Relaxed structures from a DFT study of In on Be's site in BeO (P63mc)

They can include metastable forms and reference structures, such as a clean host or a free molecule. Learned potentials proposed many of the starting structures, and made any amorphous part.

A periodic cell (Be51InO52, charge -3), relaxed in r2SCAN:
104
Lattice="6.7271 6.991 0 -2.6908 9.3213 0 4.0363 2.3303 8.741" pbc="T T T"
Be 0.022 6.039 0.019
Be -1.213 8.37 0.025
Be 0.234 10.821 0.013
Be 2.847 10.931 0.025
Be 4.035 13.241 0.009
O 1.332 3.866 1.641
O 4.029 3.876 1.643
O 2.672 6.217 1.628
O 5.373 6.22 1.636
O 1.313 8.547 1.631
O 0.076 10.867 1.641
O 0.002 6.16 1.681
O -1.328 8.461 1.665
O 4.007 8.545 1.652
Be -1.475 10.155 1.73
O 2.736 10.887 1.681
O 5.381 10.875 1.664
O 4.027 13.21 1.667
Be 4.024 5.448 2.143
Be 2.664 3.066 2.158
Be 1.351 5.414 2.186
Be 0 7.754 2.202
Be 2.656 7.775 2.156
Be 1.353 10.085 2.194
Be 4.054 10.087 2.205
Be 2.684 12.433 2.202
Be 5.372 12.421 2.204
Be 4.036 14.771 2.19
Be 5.323 7.753 2.258
O 6.655 8.575 2.323
Be 6.711 10.136 2.278
O 4.013 5.466 3.741
O 2.621 3.064 3.758
O 1.348 5.445 3.822
O -0.001 7.75 3.844
O 2.648 7.784 3.811
O 1.357 10.095 3.827
O 4.041 10.089 3.843
O 2.659 12.437 3.84
O 5.358 12.439 3.84
O 4.016 14.755 3.829
O 5.255 7.698 3.913
O 6.702 10.228 3.922
O 8.114 7.708 3.975
Be 6.737 8.522 3.999
Be 3.922 3.916 4.298
Be 1.332 3.9 4.409
Be 2.676 6.226 4.353
Be 5.348 6.185 4.373
Be 3.999 8.524 4.399
Be 1.325 8.557 4.375
Be -0.033 10.85 4.358
Be 2.684 10.877 4.375
Be 5.36 10.891 4.429
Be 4.013 13.209 4.378
Be 6.726 13.205 4.368
Be 5.37 15.542 4.391
O 3.599 4.125 5.742
O 5.386 6.177 5.989
O 2.617 6.322 5.973
O 4.019 8.498 6.021
O 1.318 8.585 6.018
O 9.415 8.552 6
O 2.73 10.792 5.98
O 7.94 10.9 6.021
O 4.118 13.188 5.982
O 6.752 13.229 5.996
O 5.368 15.499 6.048
O 6.702 8.538 6.075
O 5.338 10.869 6.061
Be 2.617 3.13 6.486
Be 3.98 5.466 6.472
Be 5.403 7.736 6.533
Be 8.04 7.771 6.511
Be 8.08 12.436 6.535
Be 2.651 7.795 6.567
Be 4.037 10.013 6.595
Be 6.676 10.066 6.56
Be 1.344 10.174 6.556
Be 5.451 12.441 6.585
Be 4.004 14.697 6.556
Be 6.725 14.777 6.555
Be 2.979 12.245 6.709
O 4.001 5.767 8.08
O 9.06 9.953 8.095
O 3.674 11.856 8.12
O 6.753 5.385 8.205
O 5.438 7.708 8.21
O 8.052 7.708 8.208
O 2.622 7.771 8.226
O 4.06 9.768 8.208
O 6.619 10.107 8.22
O 8.145 12.426 8.2
O 5.691 12.542 8.195
O 6.766 14.801 8.214
O 8.082 17.099 8.208
In 4.331 3.68 8.388
Be 5.391 6.19 8.721
Be 6.708 8.549 8.702
Be 9.366 8.535 8.716
Be 5.239 10.922 8.655
Be 7.972 10.862 8.719
Be 9.418 13.229 8.738
Be 5.383 15.517 8.728

A periodic cell (Be51InO52, charge +1), relaxed in HSE06:
104
Lattice="6.7271 6.991 0 -2.6908 9.3213 0 4.0363 2.3303 8.741" pbc="T T T"
Be 5.299 6.123 0
Be 2.688 6.225 0
Be 2.726 10.881 0.002
Be 1.331 13.171 0.004
Be 4.013 13.233 0.002
O 1.339 3.879 1.65
O -0.001 6.214 1.645
O 1.342 8.545 1.645
O 4.042 8.543 1.644
O -1.347 8.553 1.643
O -0.006 10.866 1.65
O 5.392 10.878 1.645
O 4.028 3.874 1.656
O 2.693 6.216 1.652
O 5.37 6.221 1.651
O 2.702 10.877 1.651
O 4.028 13.215 1.651
O 6.725 8.545 1.933
Be 2.69 3.103 2.195
Be 1.344 5.448 2.184
Be 4.024 5.426 2.194
Be 0.006 7.763 2.187
Be 2.681 7.768 2.186
Be 1.358 10.092 2.183
Be 4.041 10.1 2.187
Be 2.689 12.43 2.189
Be 5.38 12.442 2.185
Be 4.033 14.762 2.185
Be 5.329 7.742 2.282
Be -1.3 10.067 2.283
Be 6.724 10.155 2.283
O 1.344 5.443 3.822
O 4.034 5.427 3.849
O -0.001 7.765 3.83
O 2.687 7.774 3.826
O 1.348 10.094 3.821
O 4.043 10.095 3.828
O 2.686 12.43 3.846
O 5.383 12.431 3.825
O 4.039 14.764 3.824
O 2.69 3.106 3.851
O 8.091 7.75 3.885
O 5.357 7.758 3.884
O 6.723 10.124 3.884
Be 2.679 6.226 4.348
Be 2.692 10.86 4.346
Be 4.047 13.212 4.346
Be 1.341 3.903 4.372
Be 4.035 3.88 4.372
Be 5.389 6.207 4.371
Be 1.34 8.544 4.362
Be 4.021 8.547 4.385
Be 6.727 8.547 4.386
Be 0.012 10.861 4.372
Be 5.369 10.888 4.384
Be 6.728 13.207 4.362
Be 5.386 15.518 4.386
O 2.674 6.239 5.987
O 5.404 6.224 6.001
O 4.033 8.54 6.024
O 9.413 8.521 6.001
O 1.335 8.551 6.012
O 6.731 8.551 6.025
O 2.692 10.846 5.986
O 5.368 10.881 6.024
O 8.052 10.892 6.001
O 4.063 13.209 5.986
O 6.736 13.209 6.013
O 5.379 15.519 6.026
O 4.036 3.883 6.109
Be 2.606 3.06 6.477
Be 4.034 5.535 6.471
Be 8.06 7.744 6.548
Be 2.675 7.792 6.545
Be 5.391 7.782 6.548
Be 1.341 10.095 6.538
Be 4.04 10.083 6.548
Be 6.707 10.103 6.547
Be 2.776 12.377 6.464
Be 5.407 12.431 6.545
Be 8.075 12.44 6.538
Be 4.04 14.749 6.543
Be 6.728 14.757 6.553
O 4.035 5.754 8.106
O 9.141 9.939 8.11
O 2.969 12.266 8.1
O 6.702 5.405 8.207
O 8.031 7.703 8.205
O 2.654 7.835 8.201
O 5.408 7.81 8.202
O 4.06 10.053 8.2
O 6.676 10.1 8.2
O 5.458 12.426 8.203
O 8.11 12.426 8.203
O 6.727 14.759 8.209
O 8.058 17.124 8.204
In 4.036 3.883 8.698
Be 5.428 6.312 8.74
Be 4.045 8.541 8.738
Be 2.752 10.783 8.737
Be 5.373 10.868 8.738
Be 7.962 10.868 8.738
Be 4.155 13.179 8.74
Be 9.379 13.321 8.738

A periodic cell (Be51InO52, net moment 1 μB), relaxed in HSE06:
104
Lattice="6.7271 6.991 0 -2.6908 9.3213 0 4.0363 2.3303 8.741" pbc="T T T"
In 0.009 1.549 0.024
Be 2.725 10.88 0
Be 4.015 13.232 0
O -0.001 6.212 1.645
O -1.341 8.548 1.648
O 1.341 8.544 1.645
O 4.034 8.542 1.649
O 1.339 3.886 1.654
O 4.027 3.872 1.652
O 2.693 6.217 1.651
O 5.366 6.217 1.655
O 0.001 10.862 1.655
O 2.705 10.876 1.651
O 5.39 10.885 1.65
O 4.027 13.217 1.651
O 6.72 8.546 2.11
Be 2.683 3.098 2.187
Be 1.345 5.445 2.18
Be 4.026 5.426 2.188
Be 0.003 7.763 2.183
Be 2.683 7.771 2.183
Be 1.356 10.092 2.179
Be 4.048 10.097 2.183
Be 2.688 12.429 2.184
Be 5.379 12.44 2.182
Be 4.032 14.77 2.178
Be 5.336 7.748 2.296
Be -1.312 10.073 2.294
Be 6.723 10.145 2.297
O 2.685 3.101 3.843
O 1.346 5.448 3.819
O 4.03 5.424 3.841
O 0.001 7.76 3.831
O 2.681 7.776 3.826
O 1.354 10.092 3.817
O 4.047 10.093 3.83
O 2.688 12.428 3.835
O 5.379 12.437 3.825
O 4.038 14.768 3.82
O 5.331 7.744 3.911
O 8.114 7.735 3.908
O 6.72 10.155 3.911
Be 2.68 6.226 4.346
Be 2.696 10.858 4.343
Be 4.045 13.217 4.342
Be 1.342 3.91 4.377
Be 4.031 3.877 4.372
Be 5.383 6.204 4.376
Be 1.339 8.543 4.362
Be 4.017 8.543 4.394
Be 6.726 8.548 4.359
Be 0.017 10.858 4.376
Be 5.368 10.895 4.393
Be 6.728 13.205 4.362
Be 5.39 15.517 4.391
O 2.668 6.24 5.975
O 5.411 6.219 5.995
O 1.334 8.548 6.01
O 4.028 8.54 6.032
O 9.421 8.519 5.994
O 6.734 8.553 6.024
O 2.69 10.839 5.971
O 5.361 10.885 6.031
O 8.054 10.901 5.996
O 4.067 13.215 5.971
O 6.734 13.209 6.011
O 5.383 15.516 6.028
O 4.036 3.883 6.059
Be 2.617 3.066 6.488
Be 4.034 5.525 6.48
Be 8.065 7.749 6.547
Be 5.393 7.778 6.548
Be 1.342 10.097 6.538
Be 6.712 10.106 6.547
Be 2.77 12.38 6.467
Be 8.077 12.439 6.539
Be 4.039 14.747 6.543
Be 2.674 7.785 6.552
Be 4.034 10.085 6.557
Be 5.399 12.435 6.552
Be 6.728 14.756 6.555
O 3.018 12.236 8.042
O 4.029 5.804 8.058
O 9.106 9.921 8.068
O 6.715 5.411 8.199
O 8.035 7.701 8.205
O 2.648 7.834 8.204
O 5.416 7.811 8.204
O 4.058 10.044 8.204
O 6.671 10.105 8.202
O 5.461 12.432 8.207
O 8.097 12.435 8.197
O 6.728 14.759 8.208
O 8.059 17.109 8.197
Be 5.409 6.292 8.726
Be 4.045 8.537 8.734
Be 9.346 8.48 8.728
Be 6.728 8.557 8.736
Be 2.746 10.807 8.725
Be 5.371 10.869 8.734
Be 7.987 10.863 8.726
Be 4.127 13.175 8.727
Be 9.393 13.301 8.728
Be 5.367 15.505 8.739

A periodic cell (Be51InO52, charge -1), relaxed in HSE06:
104
Lattice="6.7271 6.991 0 -2.6908 9.3213 0 4.0363 2.3303 8.741" pbc="T T T"
Be 2.735 10.872 0.006
Be 1.325 13.163 -0.001
Be 4.013 13.235 0.006
In 0.02 1.544 0.111
O 0.001 6.203 1.65
O 1.34 8.536 1.649
O 1.343 3.885 1.661
O 4.027 3.862 1.656
O 2.696 6.213 1.652
O 5.361 6.206 1.661
O -1.334 8.534 1.657
O 4.03 8.534 1.656
O 0.011 10.853 1.664
O 2.711 10.87 1.657
O 5.39 10.886 1.659
O 4.026 13.213 1.656
Be 2.679 3.087 2.189
Be 1.349 5.437 2.18
Be 4.027 5.417 2.19
Be 0.002 7.754 2.188
Be 2.685 7.766 2.184
Be 1.36 10.086 2.181
Be 4.058 10.087 2.186
Be 2.688 12.423 2.188
Be 5.379 12.434 2.186
Be 4.033 14.772 2.178
Be 5.335 7.74 2.317
Be -1.312 10.066 2.309
Be 6.725 10.139 2.316
O 6.719 8.54 2.433
O 2.684 3.089 3.847
O 4.02 5.401 3.842
O 1.352 5.454 3.818
O 0.008 7.739 3.837
O 2.668 7.772 3.828
O 1.373 10.08 3.817
O 4.055 10.086 3.835
O 2.689 12.421 3.837
O 5.373 12.446 3.828
O 4.038 14.768 3.821
O 5.252 7.695 3.947
O 8.187 7.682 3.941
O 6.719 10.235 3.946
Be 6.724 8.541 4.173
Be 2.679 6.223 4.346
Be 2.704 10.848 4.342
Be 4.044 13.22 4.342
Be 1.348 3.921 4.389
Be 4.027 3.864 4.384
Be 5.37 6.183 4.388
Be 1.337 8.534 4.368
Be 3.999 8.534 4.414
Be 0.037 10.843 4.386
Be 5.365 10.908 4.412
Be 6.731 13.196 4.369
Be 5.402 15.497 4.408
O 2.663 6.238 5.966
O 5.42 6.205 5.996
O 1.334 8.537 6.017
O 4.022 8.539 6.049
O 6.735 8.548 6.005
O 2.689 10.824 5.961
O 5.355 10.884 6.048
O 8.059 10.907 5.998
O 4.071 13.216 5.961
O 6.731 13.2 6.018
O 5.387 15.503 6.043
O 6.743 17.829 5.995
O 4.039 3.875 6.057
Be 2.62 3.059 6.493
Be 4.035 5.519 6.484
Be 5.407 7.774 6.537
Be 8.057 7.755 6.535
Be 1.344 10.09 6.544
Be 6.718 10.087 6.536
Be 2.773 12.372 6.467
Be 8.08 12.434 6.545
Be 2.678 7.774 6.566
Be 4.03 10.085 6.573
Be 5.392 12.43 6.567
Be 4.039 14.739 6.55
Be 6.728 14.748 6.565
O 4.027 5.847 8.013
O 9.064 9.889 8.024
O 3.068 12.201 7.99
O 6.715 5.4 8.203
O 8.034 7.682 8.206
O 2.638 7.835 8.215
O 5.428 7.809 8.206
O 4.059 10.023 8.218
O 6.663 10.104 8.204
O 5.474 12.432 8.219
O 8.101 12.43 8.199
O 6.73 14.752 8.216
O 8.06 17.104 8.199
Be 5.392 6.273 8.719
Be 4.049 8.519 8.735
Be 9.346 8.492 8.72
Be 6.736 8.553 8.729
Be 2.745 10.824 8.721
Be 8.005 10.847 8.718
Be 5.368 10.864 8.734
Be 4.107 13.158 8.725
Be 9.411 13.283 8.725

A periodic cell (Be51InO52, charge -2, net moment 1 μB), relaxed in HSE06:
104
Lattice="6.7271 6.991 0 -2.6908 9.3213 0 4.0363 2.3303 8.741" pbc="T T T"
Be 4.091 8.559 0
Be 5.403 10.818 0.012
Be 2.72 10.876 0.001
Be 4.031 13.214 0.002
In -0.047 1.577 0.178
O 1.34 3.883 1.663
O 4.027 3.867 1.656
O 0.006 6.198 1.659
O 2.696 6.212 1.659
O 5.359 6.215 1.66
O -1.327 8.499 1.666
O 1.333 8.533 1.655
O 3.988 8.534 1.704
O 0.042 10.864 1.673
O 2.712 10.873 1.661
O 5.37 10.921 1.707
O 4.017 13.218 1.657
Be 2.68 3.085 2.187
Be 1.35 5.433 2.179
Be 4.028 5.422 2.186
Be 0.001 7.75 2.189
Be 2.667 7.765 2.195
Be -1.354 10.089 2.19
Be 1.362 10.084 2.179
Be 4.054 10.09 2.199
Be 2.687 12.422 2.183
Be 5.371 12.45 2.191
Be 4.032 14.776 2.171
Be 5.302 7.76 2.324
Be 6.697 10.163 2.325
O 6.673 8.571 2.464
O 2.682 3.091 3.844
O 4.019 5.4 3.838
O 1.352 5.456 3.821
O 0.009 7.74 3.841
O 2.659 7.767 3.844
O 1.375 10.072 3.815
O 2.688 12.419 3.831
O 5.37 12.457 3.835
O 4.034 14.771 3.812
O 8.178 7.686 3.91
O 4.055 10.087 3.85
O 5.235 7.688 3.957
O 6.72 10.257 3.96
Be 6.726 8.544 4.143
Be 2.701 10.842 4.341
Be 4.043 13.229 4.337
Be 1.35 3.925 4.396
Be 4.025 3.862 4.378
Be 2.679 6.221 4.354
Be 5.37 6.184 4.384
Be 1.335 8.53 4.377
Be 3.992 8.533 4.428
Be 0.027 10.831 4.363
Be 5.364 10.915 4.426
Be 6.727 13.2 4.372
Be 5.4 15.512 4.39
O 2.682 10.81 5.944
O 4.074 13.228 5.941
O 4.042 3.872 6.034
O 2.67 6.229 5.967
O 5.434 6.207 5.982
O 1.339 8.524 6.024
O 6.74 8.554 6.014
O 8.069 10.908 5.999
O 6.723 13.201 6.012
O 5.39 15.508 6.032
O 6.748 17.815 5.97
O 4.023 8.537 6.061
O 5.355 10.886 6.06
Be 2.77 12.371 6.448
Be 2.637 3.047 6.486
Be 4.054 5.509 6.484
Be 5.415 7.777 6.545
Be 8.061 7.759 6.535
Be 1.346 10.081 6.539
Be 8.074 12.437 6.545
Be 4.044 14.741 6.544
Be 2.687 7.755 6.593
Be 4.025 10.091 6.593
Be 6.733 10.092 6.561
Be 5.377 12.431 6.582
Be 6.726 14.747 6.565
O 3.101 12.176 7.918
O 4.091 5.868 7.984
O 9.076 9.822 7.99
O 6.727 5.403 8.195
O 8.034 7.667 8.209
O 2.649 7.803 8.229
O 5.447 7.825 8.214
O 4.06 10.017 8.23
O 6.691 10.121 8.218
O 5.462 12.44 8.227
O 8.055 12.462 8.167
O 6.726 14.756 8.214
O 8.066 17.079 8.19
Be 5.415 6.276 8.708
Be 4.045 8.509 8.738
Be 9.362 8.471 8.708
Be 6.753 8.575 8.729
Be 2.728 10.864 8.719
Be 5.38 10.866 8.734
Be 4.05 13.151 8.722
Be 5.363 15.488 8.738

A periodic cell (Be51InO52, charge -3), relaxed in HSE06:
104
Lattice="6.7271 6.991 0 -2.6908 9.3213 0 4.0363 2.3303 8.741" pbc="T T T"
Be -0.121 10.831 0.003
Be 4.366 8.684 0.074
Be 5.414 10.565 0.071
In -0.007 1.618 0.21
O -1.327 8.503 1.641
O 4.013 13.231 1.649
O 1.337 3.894 1.671
O 4.028 3.883 1.651
O 0.007 6.206 1.658
O 2.695 6.22 1.659
O 5.362 6.235 1.651
O 1.334 8.539 1.65
O 3.975 8.543 1.737
O 0.084 10.885 1.704
O 2.72 10.882 1.663
O 5.367 10.94 1.738
Be -1.367 10.138 2.051
Be 2.684 3.096 2.189
Be 1.347 5.444 2.177
Be 4.028 5.438 2.175
Be -0.001 7.763 2.173
Be 2.661 7.773 2.184
Be 1.373 10.088 2.174
Be 4.056 10.1 2.212
Be 2.687 12.431 2.171
Be 5.369 12.465 2.178
Be 4.035 14.791 2.156
Be 5.288 7.782 2.33
Be 6.685 10.185 2.346
O 6.648 8.595 2.462
O 2.682 3.106 3.844
O 4.018 5.41 3.83
O 1.349 5.466 3.823
O 0.002 7.751 3.831
O 2.654 7.771 3.845
O 1.372 10.072 3.809
O 2.684 12.427 3.821
O 5.366 12.469 3.829
O 4.029 14.782 3.798
O 8.162 7.703 3.903
O 4.053 10.095 3.856
O 5.234 7.694 3.957
O 6.722 10.268 3.968
Be 6.735 8.546 4.144
Be 0.015 10.834 4.347
Be 2.693 10.84 4.327
Be 4.042 13.241 4.325
Be 1.351 3.934 4.405
Be 4.021 3.872 4.374
Be 2.676 6.231 4.355
Be 5.369 6.192 4.378
Be 1.329 8.534 4.372
Be 3.99 8.537 4.431
Be 5.362 10.927 4.43
Be 6.717 13.212 4.369
Be 5.395 15.533 4.372
O 2.667 10.795 5.912
O 4.067 13.243 5.92
O 4.04 3.88 6.023
O 2.666 6.234 5.963
O 5.434 6.214 5.97
O 1.326 8.525 6.013
O 6.737 8.558 6.008
O 8.071 10.914 6.002
O 6.709 13.209 6.002
O 5.386 15.514 6.019
O 6.744 17.817 5.956
O 4.024 8.543 6.055
O 5.346 10.899 6.053
Be 2.764 12.363 6.408
Be 2.639 3.048 6.489
Be 4.052 5.521 6.481
Be 5.412 7.786 6.548
Be 8.057 7.765 6.526
Be 1.339 10.081 6.528
Be 8.06 12.446 6.545
Be 4.04 14.747 6.535
Be 2.684 7.761 6.613
Be 4.02 10.103 6.595
Be 6.73 10.1 6.588
Be 5.353 12.437 6.599
Be 6.718 14.749 6.561
O 3.126 12.112 7.836
O 4.104 5.904 7.966
O 9.105 9.8 7.982
O 8.011 12.496 8.141
O 6.725 5.415 8.178
O 8.031 7.67 8.201
O 2.652 7.85 8.209
O 5.45 7.824 8.212
O 4.066 10.009 8.226
O 6.668 10.098 8.194
O 5.439 12.447 8.23
O 6.715 14.767 8.207
O 8.058 17.083 8.179
Be 5.418 6.283 8.698
Be 4.033 8.503 8.724
Be 9.36 8.467 8.692
Be 6.748 8.599 8.713
Be 2.737 10.851 8.684
Be 5.398 10.869 8.715
Be 6.73 13.211 8.734
Be 5.357 15.491 8.726
Be 8.078 15.54 8.725

A periodic cell (Be51InO52, charge -5), relaxed in HSE06:
104
Lattice="6.7271 6.991 0 -2.6908 9.3213 0 4.0363 2.3303 8.741" pbc="T T T"
Be 1.256 3.621 0.005
Be 4.318 8.61 0.015
Be -1.529 8.752 0.011
Be 5.666 6.489 0.054
Be 5.475 10.485 0.062
Be -0.392 10.986 0.056
In 0 1.551 0.283
O 1.37 3.929 1.74
O 4.023 3.855 1.655
O 0.002 6.206 1.663
O 2.695 6.225 1.668
O 5.341 6.173 1.734
O -1.314 8.496 1.731
O 1.334 8.539 1.664
O 3.978 8.55 1.734
O 0.053 10.866 1.734
O 2.723 10.88 1.659
O 5.361 10.928 1.731
O 4.014 13.229 1.657
Be 1.374 10.085 2.147
Be 2.682 3.095 2.2
Be 4.013 5.413 2.16
Be 1.351 5.458 2.156
Be 0.01 7.746 2.167
Be 2.669 7.773 2.167
Be 4.055 10.096 2.205
Be 2.687 12.429 2.159
Be 5.374 12.455 2.158
Be 4.033 14.777 2.186
Be 5.331 7.754 2.256
Be -1.31 10.066 2.256
Be 6.722 10.15 2.263
O 6.725 8.548 2.465
O 4.009 5.403 3.834
O 1.338 5.476 3.809
O 0.018 7.742 3.843
O 2.663 7.777 3.831
O 1.388 10.071 3.801
O 2.689 12.425 3.817
O 5.372 12.463 3.822
O 4.042 14.774 3.819
O 2.687 3.097 3.853
O 5.245 7.707 3.939
O 8.192 7.68 3.929
O 4.053 10.096 3.852
O 6.708 10.25 3.941
Be 6.722 8.551 4.175
Be 2.664 6.234 4.329
Be 2.702 10.843 4.337
Be 4.051 13.233 4.327
Be 1.329 3.94 4.368
Be 4.025 3.871 4.377
Be 5.372 6.201 4.365
Be 1.344 8.529 4.375
Be 4.001 8.535 4.431
Be 0.043 10.828 4.358
Be 5.367 10.919 4.428
Be 6.722 13.207 4.375
Be 5.414 15.51 4.404
O 2.634 6.241 5.908
O 5.446 6.21 5.943
O 2.674 10.812 5.919
O 8.047 10.941 5.945
O 4.08 13.246 5.903
O 6.766 17.81 5.931
O 4.042 3.881 6.009
O 1.336 8.525 6
O 4.024 8.543 6.046
O 6.738 8.559 5.994
O 5.347 10.893 6.043
O 6.713 13.214 6
O 5.403 15.516 6.019
Be 2.612 3.055 6.44
Be 4.032 5.537 6.437
Be 2.779 12.382 6.427
Be 1.342 10.079 6.531
Be 8.066 12.449 6.532
Be 4.054 14.753 6.532
Be 2.705 7.752 6.635
Be 5.404 7.769 6.606
Be 8.067 7.795 6.601
Be 4.019 10.109 6.641
Be 6.738 10.091 6.608
Be 5.354 12.424 6.637
Be 6.728 14.753 6.569
O 4.002 6.027 7.84
O 8.918 9.786 7.843
O 3.219 12.153 7.829
O 6.761 5.416 8.142
O 8.071 12.473 8.141
O 8.045 17.067 8.141
O 7.97 7.643 8.189
O 5.423 7.833 8.217
O 2.63 7.919 8.205
O 4.071 10.027 8.233
O 6.639 10.093 8.211
O 5.544 12.401 8.206
O 6.728 14.757 8.205
Be 4.038 8.524 8.697
Be 6.741 8.555 8.688
Be 5.367 10.876 8.697
Be 6.762 13.193 8.714
Be 5.352 15.516 8.702
Be 8.066 15.57 8.712

A periodic cell (Be51InO52, charge -4, net moment 1 μB), relaxed in HSE06:
104
Lattice="6.7271 6.991 0 -2.6908 9.3213 0 4.0363 2.3303 8.741" pbc="T T T"
Be -0.226 10.896 0.019
Be 4.397 8.668 0.07
Be 5.463 10.497 0.08
In 0.033 1.542 0.256
O 1.36 3.918 1.703
O 4.028 3.868 1.653
O 0.009 6.2 1.661
O 2.695 6.224 1.664
O 5.34 6.19 1.69
O -1.313 8.477 1.702
O 1.336 8.536 1.661
O 3.983 8.548 1.731
O 0.085 10.876 1.725
O 2.727 10.879 1.665
O 5.369 10.928 1.732
O 4.015 13.225 1.653
Be -1.338 10.095 2.121
Be 2.683 3.093 2.192
Be 4.016 5.421 2.179
Be 1.351 5.453 2.174
Be 0.009 7.746 2.181
Be 2.67 7.775 2.175
Be 1.379 10.083 2.168
Be 4.06 10.098 2.213
Be 2.689 12.427 2.167
Be 5.374 12.456 2.167
Be 4.033 14.781 2.168
Be 5.316 7.765 2.284
Be 6.71 10.167 2.301
O 6.684 8.579 2.466
O 2.682 3.103 3.847
O 4.01 5.407 3.836
O 1.344 5.474 3.819
O 0.011 7.744 3.845
O 2.661 7.776 3.839
O 1.379 10.068 3.808
O 2.686 12.426 3.819
O 5.37 12.467 3.824
O 4.032 14.778 3.807
O 5.239 7.698 3.944
O 8.176 7.692 3.909
O 4.055 10.096 3.855
O 6.716 10.264 3.953
Be 6.732 8.547 4.143
Be 2.669 6.236 4.347
Be 0.024 10.831 4.347
Be 2.696 10.838 4.329
Be 4.048 13.24 4.321
Be 1.338 3.94 4.387
Be 4.02 3.872 4.371
Be 5.37 6.197 4.371
Be 1.337 8.531 4.377
Be 3.999 8.537 4.431
Be 5.365 10.925 4.43
Be 6.719 13.208 4.379
Be 5.403 15.525 4.384
O 2.648 6.239 5.939
O 2.665 10.802 5.909
O 4.075 13.254 5.903
O 6.751 17.819 5.943
O 4.036 3.883 6.007
O 5.438 6.214 5.957
O 1.33 8.525 6.009
O 6.741 8.558 6.008
O 5.336 10.903 6.05
O 8.053 10.933 5.971
O 6.708 13.211 6.011
O 5.396 15.521 6.022
O 4.028 8.545 6.055
Be 2.765 12.379 6.395
Be 2.618 3.06 6.461
Be 4.04 5.527 6.46
Be 1.338 10.082 6.527
Be 8.062 12.447 6.546
Be 4.047 14.755 6.53
Be 2.694 7.759 6.625
Be 5.411 7.779 6.569
Be 8.066 7.781 6.552
Be 4.01 10.114 6.622
Be 6.725 10.1 6.599
Be 5.343 12.436 6.624
Be 6.724 14.751 6.568
O 3.185 12.13 7.797
O 4.05 5.958 7.903
O 8.983 9.816 7.906
O 6.751 5.436 8.158
O 8.043 7.678 8.214
O 5.444 7.806 8.223
O 2.645 7.893 8.205
O 4.042 10.028 8.242
O 6.614 10.083 8.193
O 5.472 12.443 8.237
O 8.049 12.478 8.152
O 6.726 14.76 8.211
O 8.038 17.077 8.157
Be 5.373 6.193 8.704
Be 4.029 8.517 8.717
Be 6.74 8.587 8.708
Be 9.409 8.556 8.706
Be 5.368 10.874 8.714
Be 2.637 10.96 8.717
Be 6.751 13.198 8.731
Be 5.366 15.503 8.721
Be 8.077 15.555 8.719

A periodic cell (Be51InO52, charge +1), relaxed in DD-RSH-CAM:
104
Lattice="6.7271 6.991 0 -2.6908 9.3213 0 4.0363 2.3303 8.741" pbc="T T T"
Be 2.686 6.224 -0.001
Be 2.723 10.881 0.002
Be 1.332 13.175 0.003
Be 4.015 13.231 0.002
O 1.338 3.88 1.65
O -0.001 6.215 1.647
O 1.343 8.545 1.647
O 4.041 8.542 1.645
O -1.346 8.553 1.643
O -0.005 10.866 1.65
O 5.392 10.879 1.645
O 4.028 3.874 1.655
O 2.692 6.215 1.653
O 5.37 6.221 1.65
O 2.701 10.877 1.651
O 4.029 13.215 1.651
O 6.725 8.545 1.925
Be 2.69 3.103 2.193
Be 1.344 5.449 2.186
Be 4.023 5.426 2.193
Be 0.006 7.763 2.188
Be 2.681 7.767 2.187
Be 1.358 10.091 2.185
Be 4.041 10.1 2.187
Be 2.689 12.43 2.188
Be 5.38 12.443 2.186
Be 4.033 14.762 2.185
Be 5.331 7.743 2.283
Be -1.302 10.068 2.283
Be 6.724 10.153 2.283
O 1.344 5.442 3.824
O 4.034 5.427 3.849
O -0.001 7.765 3.831
O 2.687 7.773 3.827
O 1.348 10.094 3.822
O 4.042 10.095 3.828
O 2.686 12.43 3.846
O 5.382 12.431 3.826
O 4.039 14.764 3.825
O 2.691 3.106 3.851
O 5.358 7.757 3.882
O 8.091 7.75 3.882
O 6.723 10.125 3.882
Be 2.692 10.86 4.347
Be 4.047 13.212 4.347
Be 1.34 3.903 4.372
Be 4.035 3.88 4.369
Be 2.679 6.226 4.35
Be 5.389 6.208 4.371
Be 1.34 8.544 4.363
Be 4.022 8.546 4.384
Be 6.727 8.547 4.385
Be 0.011 10.861 4.372
Be 5.369 10.887 4.383
Be 6.728 13.208 4.363
Be 5.386 15.519 4.385
O 2.675 6.239 5.989
O 5.402 6.224 6.001
O 4.033 8.541 6.023
O 9.412 8.522 6.001
O 1.336 8.551 6.013
O 6.73 8.55 6.025
O 2.694 10.848 5.987
O 5.37 10.88 6.023
O 8.053 10.89 6.001
O 4.063 13.208 5.987
O 6.736 13.208 6.013
O 5.379 15.52 6.025
O 4.036 3.883 6.113
Be 4.034 5.539 6.474
Be 8.059 7.743 6.547
Be 2.675 7.793 6.545
Be 5.39 7.783 6.547
Be 9.33 10.049 6.479
Be 1.341 10.095 6.537
Be 4.042 10.083 6.547
Be 6.706 10.102 6.546
Be 2.78 12.375 6.467
Be 5.408 12.43 6.545
Be 8.075 12.439 6.537
Be 4.04 14.749 6.541
Be 6.728 14.757 6.552
O 4.035 5.75 8.108
O 9.144 9.941 8.111
O 2.966 12.268 8.103
O 6.703 5.407 8.207
O 8.032 7.705 8.205
O 2.655 7.833 8.202
O 5.407 7.809 8.203
O 4.06 10.054 8.2
O 6.677 10.099 8.201
O 5.456 12.426 8.204
O 8.108 12.425 8.204
O 6.727 14.759 8.209
O 8.059 17.122 8.205
In 4.035 3.882 8.695
Be 5.425 6.315 8.738
Be 4.045 8.544 8.738
Be 9.334 8.454 8.739
Be 2.756 10.784 8.735
Be 5.375 10.866 8.738
Be 7.961 10.865 8.737
Be 4.155 13.178 8.738
Be 9.38 13.322 8.736
